Relaxed structures: In4P3As

Films of In4P3As with (11-20) faces were cut to different thicknesses. Each has the bulk's composition, and bare surfaces. Indices refer to the conventional cell of the ordered crystal (R3m). On the cubic axes of the simpler crystal in which P and As aren't told apart, (11-20) is of the type {110}. The in-plane lattice was held at the bulk's, and all atoms relaxed.

In4P3As (R3m), relaxed in HSE06:
{"group": "R3m", "cell": {"a": 4.208, "c": 41.258}, "sites": [["As", "3a", 0, 0, 0.0622], ["In", "3a", 0, 0, 0.2494], ["In", "3a", 0, 0, 0.5005], ["In", "3a", 0, 0, 0.7518], ["In", "3a", 0, 0, 0.9983], ["P", "3a", 0, 0, 0.3115], ["P", "3a", 0, 0, 0.5626], ["P", "3a", 0, 0, 0.8137]]}

The (11-20) surface of In4P3As (R3m), 4.2 Å film, relaxed in HSE06:
16
Lattice="13.9656 0.0013 0 -1.2687 7.1776 0 0 0 15.0965" pbc="T T F"
As 10.877 3.334 6.134
P 0.748 1.51 6.307
P 7.059 5.168 6.301
P 3.273 6.926 6.311
In 3.087 1.583 7.233
In 13.266 3.371 7.2
In 9.406 5.208 7.22
In 5.61 6.999 7.242
In 10.041 1.619 7.876
In 6.245 3.41 7.855
In 2.453 5.172 7.864
In 12.632 6.96 7.896
P 7.694 1.579 8.795
P 3.907 3.337 8.786
P 0.114 5.099 8.789
As 10.242 6.923 8.962

The (11-20) surface of In4P3As (R3m), 4.2 Å film, relaxed in PBEsol:
16
Lattice="13.9071 0 0 -1.2641 7.1513 0 0 0 15.0965" pbc="T T F"
As 10.833 3.327 6.124
P 0.746 1.509 6.292
P 7.031 5.151 6.287
P 3.26 6.903 6.295
In 3.073 1.573 7.247
In 13.209 3.355 7.216
In 9.365 5.183 7.238
In 5.584 6.968 7.256
In 6.216 3.393 7.84
In 2.441 5.149 7.849
In 9.997 1.608 7.859
In 12.577 6.931 7.881
P 7.663 1.575 8.809
P 3.892 3.327 8.801
P 0.114 5.084 8.804
As 10.201 6.903 8.973

The (11-20) surface of In4P3As (R3m), 4.2 Å film, relaxed in r2SCAN:
16
Lattice="13.9723 0.0003 0 -1.2698 7.1837 0 0 0 15.0965" pbc="T T F"
As 10.882 3.337 6.134
P 0.748 1.512 6.303
P 7.063 5.173 6.297
P 3.275 6.934 6.307
In 3.088 1.583 7.237
In 13.271 3.372 7.203
In 9.411 5.209 7.223
In 5.612 7.003 7.246
In 10.046 1.617 7.873
In 6.247 3.411 7.851
In 2.453 5.175 7.86
In 12.636 6.964 7.893
P 7.698 1.581 8.799
P 3.909 3.342 8.79
P 0.114 5.104 8.793
As 10.247 6.929 8.963

The (11-20) surface of In4P3As (R3m), 6.3 Å film, relaxed in HSE06:
24
Lattice="13.9656 0.0013 0 -1.2687 7.1776 0 0 0 17.193" pbc="T T F"
As 10.783 3.091 6.173
P 0.674 1.348 6.305
P 6.932 4.93 6.305
P 3.173 6.729 6.312
In 13.289 3.405 6.847
In 9.382 5.193 6.804
In 3.109 1.612 6.861
In 5.61 6.994 6.866
In 0.168 0.218 8.597
P 7.679 1.532 8.597
In 10.215 2.045 8.597
P 3.893 3.32 8.597
In 6.427 3.797 8.597
P 0.105 5.106 8.597
In 2.644 5.584 8.597
As 10.248 6.914 8.597
In 3.109 1.612 10.332
In 13.289 3.405 10.346
In 5.61 6.994 10.327
In 9.382 5.193 10.389
P 0.674 1.348 10.888
P 6.932 4.93 10.888
P 3.173 6.729 10.881
As 10.783 3.091 11.02

The (11-20) surface of In4P3As (R3m), 6.3 Å film, relaxed in PBEsol:
24
Lattice="13.9071 0 0 -1.2641 7.1513 0 0 0 17.193" pbc="T T F"
As 10.735 3.07 6.169
P 0.666 1.333 6.294
P 6.897 4.9 6.297
P 3.153 6.692 6.303
In 9.341 5.168 6.824
In 3.094 1.599 6.88
In 13.231 3.387 6.867
In 5.583 6.961 6.886
In 0.18 0.238 8.597
P 7.652 1.537 8.597
In 10.18 2.06 8.597
P 3.881 3.318 8.597
In 6.408 3.799 8.597
P 0.109 5.1 8.597
In 2.641 5.58 8.597
As 10.211 6.903 8.597
In 3.094 1.599 10.313
In 13.231 3.387 10.326
In 5.583 6.961 10.307
In 9.341 5.168 10.369
P 0.666 1.333 10.899
P 6.897 4.9 10.896
P 3.153 6.692 10.89
As 10.735 3.07 11.024

The (11-20) surface of In4P3As (R3m), 6.3 Å film, relaxed in r2SCAN:
24
Lattice="13.9723 0.0003 0 -1.2698 7.1837 0 0 0 17.193" pbc="T T F"
As 10.788 3.093 6.17
P 0.672 1.346 6.297
P 6.935 4.931 6.298
P 3.172 6.731 6.305
In 13.294 3.406 6.845
In 9.387 5.196 6.802
In 3.109 1.611 6.859
In 5.612 6.998 6.864
In 0.169 0.223 8.597
P 7.685 1.535 8.597
In 10.224 2.051 8.597
P 3.895 3.324 8.597
In 6.433 3.803 8.597
P 0.105 5.113 8.597
In 2.647 5.593 8.597
As 10.253 6.922 8.597
In 3.109 1.611 10.334
In 13.294 3.406 10.348
In 5.612 6.998 10.329
In 9.387 5.196 10.391
P 0.672 1.346 10.896
P 6.935 4.931 10.895
P 3.172 6.731 10.888
As 10.788 3.093 11.023

The (11-20) surface of In4P3As (R3m), 8.4 Å film, relaxed in HSE06:
32
Lattice="13.9656 0.0013 0 -1.2687 7.1776 0 0 0 19.2895" pbc="T T F"
As 10.795 3.107 6.1
P 0.682 1.353 6.299
P 6.93 4.933 6.293
P 3.17 6.735 6.295
In 9.365 5.132 6.908
In 3.089 1.563 6.999
In 13.255 3.35 6.966
In 5.578 6.941 6.99
In 10.162 1.931 8.395
In 0.118 0.121 8.464
In 6.393 3.715 8.475
In 2.603 5.495 8.46
P 7.649 1.478 8.653
P 3.871 3.268 8.678
P 0.083 5.049 8.656
As 10.215 6.848 8.663
P 0.717 1.46 10.633
As 10.849 3.26 10.627
P 7.015 5.067 10.637
P 3.237 6.857 10.611
In 7.027 0.126 10.814
In 3.237 1.906 10.829
In -0.516 3.71 10.825
In 9.528 5.52 10.895
In 6.212 3.352 12.299
In 2.454 5.152 12.29
In 12.621 6.939 12.323
In 9.999 1.544 12.382
P 7.564 1.344 12.997
P 3.805 3.146 12.994
P 0.047 4.942 12.991
As 10.16 6.695 13.189

The (11-20) surface of In4P3As (R3m), 8.4 Å film, relaxed in PBEsol:
32
Lattice="13.9071 0 0 -1.2641 7.1513 0 0 0 19.2895" pbc="T T F"
As 10.749 3.09 6.095
P 0.675 1.341 6.295
P 6.895 4.905 6.291
P 3.151 6.702 6.291
In 9.322 5.103 6.938
In 3.073 1.549 7.029
In 13.195 3.329 6.994
In 5.549 6.906 7.019
In 10.123 1.932 8.39
In 0.123 0.129 8.469
In 6.37 3.708 8.481
In 2.595 5.482 8.463
P 7.621 1.479 8.661
P 3.858 3.264 8.69
P 0.085 5.038 8.665
As 10.174 6.829 8.676
P 0.717 1.462 10.625
As 10.806 3.253 10.613
P 6.989 5.055 10.628
P 3.226 6.839 10.599
In 7.002 0.133 10.808
In 3.227 1.907 10.827
In -0.509 3.705 10.821
In 9.491 5.508 10.899
In 6.181 3.33 12.27
In 2.441 5.124 12.26
In 12.563 6.904 12.296
In 9.954 1.527 12.352
P 7.527 1.33 12.999
P 3.783 3.126 12.999
P 0.043 4.917 12.994
As 10.117 6.666 13.195

The (11-20) surface of In4P3As (R3m), 8.4 Å film, relaxed in r2SCAN:
32
Lattice="13.9723 0.0003 0 -1.2698 7.1837 0 0 0 19.2895" pbc="T T F"
As 10.799 3.107 6.097
P 0.68 1.352 6.291
P 6.932 4.933 6.286
P 3.17 6.737 6.288
In 9.369 5.134 6.906
In 3.089 1.562 6.997
In 13.26 3.351 6.963
In 5.58 6.944 6.988
In 10.17 1.935 8.395
In 0.118 0.124 8.463
In 6.397 3.72 8.475
In 2.605 5.502 8.459
P 7.655 1.48 8.651
P 3.873 3.273 8.677
P 0.082 5.055 8.654
As 10.22 6.855 8.66
P 0.717 1.463 10.635
As 10.855 3.263 10.629
P 7.02 5.072 10.639
P 3.238 6.865 10.613
In 7.032 0.128 10.814
In 3.24 1.911 10.831
In -0.516 3.716 10.826
In 9.535 5.527 10.894
In 6.215 3.352 12.302
In 2.454 5.154 12.293
In 12.625 6.943 12.326
In 10.004 1.542 12.384
P 7.567 1.341 13.004
P 3.805 3.146 13.002
P 0.045 4.944 12.998
As 10.164 6.699 13.192

The (11-20) surface of In4P3As (R3m), 10.5 Å film, relaxed in HSE06:
40
Lattice="13.9656 0.0013 0 -1.2687 7.1776 0 0 0 21.386" pbc="T T F"
As 10.778 3.051 6.114
P 0.661 1.313 6.318
P 6.9 4.884 6.307
P 3.148 6.689 6.325
In 9.347 5.096 6.838
In 13.246 3.327 6.932
In 3.074 1.537 6.963
In 5.564 6.91 6.958
In 0.119 0.121 8.526
In 10.161 1.926 8.452
In 6.387 3.709 8.534
In 2.605 5.497 8.536
P 7.643 1.469 8.602
P 3.866 3.263 8.619
P 0.082 5.046 8.605
As 10.216 6.841 8.551
In 7.02 0.104 10.693
P 0.705 1.419 10.693
In 3.236 1.887 10.693
As 10.825 3.202 10.693
In -0.531 3.685 10.693
P 6.98 5.015 10.693
In 9.502 5.481 10.693
P 3.215 6.808 10.693
P 7.643 1.469 12.784
P 3.866 3.263 12.767
P 0.082 5.046 12.781
In 2.605 5.497 12.85
As 10.216 6.841 12.835
In 0.119 0.121 12.86
In 10.161 1.926 12.934
In 6.387 3.709 12.852
In 3.074 1.537 14.424
In 5.564 6.91 14.428
In 13.246 3.327 14.454
In 9.347 5.096 14.548
P 0.661 1.313 15.068
P 6.9 4.884 15.079
P 3.148 6.689 15.061
As 10.778 3.051 15.272

The (11-20) surface of In4P3As (R3m), 10.5 Å film, relaxed in PBEsol:
40
Lattice="13.9071 0 0 -1.2641 7.1513 0 0 0 21.386" pbc="T T F"
As 10.73 3.028 6.116
P 0.652 1.298 6.318
P 6.862 4.854 6.309
P 3.127 6.653 6.326
In 9.302 5.063 6.868
In 3.056 1.52 6.995
In 13.185 3.304 6.965
In 5.535 6.874 6.992
In 0.125 0.13 8.536
In 10.123 1.927 8.458
In 6.364 3.703 8.544
In 2.599 5.485 8.546
P 7.615 1.472 8.611
P 3.853 3.257 8.628
P 0.085 5.035 8.614
As 10.176 6.82 8.557
In 6.994 0.11 10.693
P 0.704 1.42 10.693
In 3.225 1.885 10.693
As 10.782 3.193 10.693
In -0.526 3.677 10.693
P 6.951 5.002 10.693
In 9.464 5.466 10.693
P 3.203 6.788 10.693
In 0.125 0.13 12.85
P 7.615 1.472 12.775
P 3.853 3.257 12.758
In 6.364 3.703 12.842
P 0.085 5.035 12.772
In 2.599 5.485 12.84
As 10.176 6.82 12.829
In 10.123 1.927 12.928
In 3.056 1.52 14.391
In 13.185 3.304 14.421
In 5.535 6.874 14.394
In 9.302 5.063 14.518
P 0.652 1.298 15.068
P 6.862 4.854 15.077
P 3.127 6.653 15.061
As 10.73 3.028 15.27

The (11-20) surface of In4P3As (R3m), 10.5 Å film, relaxed in r2SCAN:
40
Lattice="13.9723 0.0003 0 -1.2698 7.1837 0 0 0 21.386" pbc="T T F"
As 10.781 3.05 6.11
P 0.658 1.31 6.308
P 6.902 4.884 6.298
P 3.146 6.691 6.315
In 9.351 5.096 6.837
In 13.249 3.326 6.929
In 3.073 1.534 6.96
In 5.565 6.912 6.955
In 0.12 0.123 8.524
In 10.169 1.929 8.451
In 6.392 3.714 8.532
In 2.607 5.504 8.535
As 10.221 6.846 8.548
P 7.649 1.472 8.598
P 3.869 3.267 8.615
P 0.082 5.052 8.602
In 7.025 0.107 10.693
P 0.705 1.424 10.693
In 3.238 1.892 10.693
As 10.831 3.206 10.693
In -0.532 3.69 10.693
P 6.984 5.022 10.693
In 9.509 5.488 10.693
P 3.217 6.816 10.693
P 7.649 1.472 12.788
P 3.869 3.267 12.771
P 0.082 5.052 12.784
As 10.221 6.846 12.838
In 0.12 0.123 12.862
In 10.169 1.929 12.935
In 6.392 3.714 12.854
In 2.607 5.504 12.851
In 3.073 1.534 14.426
In 5.565 6.912 14.431
In 13.249 3.326 14.457
In 9.351 5.096 14.549
P 0.658 1.31 15.078
P 6.902 4.884 15.088
P 3.146 6.691 15.071
As 10.781 3.05 15.276
